Relaxed structures: GdFeSi

One point defect at a time was put into GdFeSi: Si vacancy; Fe vacancy; Fe interstitial. The perfect cell has 24 atoms. Its lattice was held, and the atoms relaxed.

GdFeSi (P4/nmm), spin-polarized, relaxed in r2SCAN:
{"group": "P4/nmm", "origin": 2, "cell": {"a": 4.02, "c": 6.662}, "sites": [["Fe", "2a", 0.25, 0.75, 0], ["Gd", "2c", 0.25, 0.25, 0.3154], ["Si", "2c", 0.25, 0.25, 0.8315]]}

A neutral Si vacancy in GdFeSi (P4/nmm), 24-atom cell, spin-polarized, relaxed in PBEsol (doubtful):
{"group": "I4mm", "cell": {"a": 7.979, "c": 13.109}, "sites": [["Fe", "8d", 0, 0.2274, 0.496], ["Fe", "8d", 0, 0.2498, 0.0001], ["Gd", "2a", 0, 0, 0.1587], ["Gd", "2a", 0, 0, 0.6631], ["Gd", "4b", 0, 0.5, 0.1571], ["Gd", "8c", 0.2492, 0.2492, 0.8426], ["Si", "2a", 0, 0, 0.9099], ["Si", "4b", 0, 0.5, 0.4139], ["Si", "8c", 0.2482, 0.2482, 0.0897]]}

A neutral Si vacancy in GdFeSi (P4/nmm), 24-atom cell, spin-polarized, relaxed in r2SCAN (doubtful):
{"group": "I4mm", "cell": {"a": 8.04, "c": 13.323}, "sites": [["Fe", "8d", 0, 0.231, 0.4959], ["Fe", "8d", 0, 0.2547, 0.9996], ["Gd", "2a", 0, 0, 0.1619], ["Gd", "2a", 0, 0, 0.6712], ["Gd", "4b", 0, 0.5, 0.1673], ["Gd", "8c", 0.2484, 0.2484, 0.3328], ["Si", "2a", 0, 0, 0.902], ["Si", "4b", 0, 0.5, 0.3987], ["Si", "8c", 0.2499, 0.2499, 0.1018]]}

A neutral Fe vacancy in GdFeSi (P4/nmm), 24-atom cell, spin-polarized, relaxed in PBEsol:
{"group": "I-4m2", "cell": {"a": 7.979, "c": 13.109}, "sites": [["Fe", "2a", 0, 0, 0], ["Fe", "4f", 0, 0.5, 0], ["Fe", "8g", 0.2454, 0.2454, 0], ["Gd", "8i", 0, 0.2466, 0.3446], ["Gd", "8i", 0, 0.2524, 0.8413], ["Si", "8i", 0, 0.2442, 0.5791], ["Si", "8i", 0, 0.2483, 0.0907]]}

A neutral Fe vacancy in GdFeSi (P4/nmm), 24-atom cell, spin-polarized, relaxed in r2SCAN (doubtful):
{"group": "I-4m2", "cell": {"a": 8.04, "c": 13.323}, "sites": [["Fe", "2b", 0, 0, 0.5], ["Fe", "4f", 0, 0.5, 0.5037], ["Fe", "8g", 0.2337, 0.2337, 0.5], ["Gd", "8i", 0, 0.2393, 0.8423], ["Gd", "8i", 0, 0.249, 0.3254], ["Si", "8i", 0, 0.251, 0.6132], ["Si", "8i", 0, 0.2572, 0.0937]]}

A neutral Fe interstitial in GdFeSi (P4/nmm), 24-atom cell, spin-polarized, relaxed in PBEsol:
25
Lattice="0 7.979 0 -7.979 0 0 3.9895 3.9895 6.5546" pbc="T T T"
Fe -3.968 3.946 0.007
Fe -0.015 3.946 0.007
Fe -5.981 5.959 0.031
Fe -3.968 7.972 0.007
Fe -0.015 7.972 0.007
Fe -5.981 1.97 0.13
Si -3.952 5.959 1.112
Si -0.031 5.959 1.112
Si -3.931 1.97 1.158
Si -0.052 1.97 1.158
Gd -1.992 4.017 2.027
Gd -1.992 7.901 2.027
Gd -5.981 4.047 2.061
Gd -5.981 7.871 2.061
Fe 1.998 9.948 3.803
Gd -3.727 9.948 4.449
Gd -0.256 9.948 4.449
Gd -3.954 5.959 4.494
Gd -0.029 5.959 4.494
Si 1.998 3.87 5.318
Si 1.998 8.048 5.318
Si -1.992 4.041 5.492
Si -1.992 7.877 5.492
Fe 1.998 5.959 6.384
Fe 1.998 9.948 6.516

A neutral Fe interstitial in GdFeSi (P4/nmm), 24-atom cell, spin-polarized, relaxed in r2SCAN (doubtful):
25
Lattice="0 8.0397 0 -8.0397 0 0 4.0199 4.0199 6.6616" pbc="T T T"
Fe -3.791 0.067 0.018
Fe -0.222 0.067 0.018
Fe -2.007 1.985 0.016
Fe -3.791 3.902 0.018
Fe -0.222 3.902 0.018
Fe -6.027 6.004 0.021
Fe -6.027 1.985 0.175
Si -3.924 6.004 1.209
Si -0.089 6.004 1.209
Si -4.08 1.985 1.533
Si 0.067 1.985 1.533
Gd -6.027 4.191 2.044
Gd -6.027 7.818 2.044
Gd -2.007 4.013 2.311
Gd -2.007 7.995 2.311
Fe 2.013 10.024 3.376
Gd -3.981 6.004 4.396
Gd -0.033 6.004 4.396
Gd -3.783 10.024 4.6
Gd -0.231 10.024 4.6
Si 2.013 3.941 5.09
Si 2.013 8.068 5.09
Si -2.007 4.095 5.531
Si -2.007 7.914 5.531
Fe 2.013 10.024 6.498
